Relaxed structures: HfO2

In HfO2, every O atom was replaced by S or Se. Each began in the structure of HfO2, and the atoms and the lattice relaxed within its symmetry.

HfSe2 (Fm-3m), unstable to distortion according to a learned potential, relaxed in PBEsol (VASP):
{"group": "Fm-3m", "cell": {"a": 6.468}, "sites": [["Hf", "4a", 0, 0, 0], ["Se", "8c", 0.25, 0.25, 0.25]]}
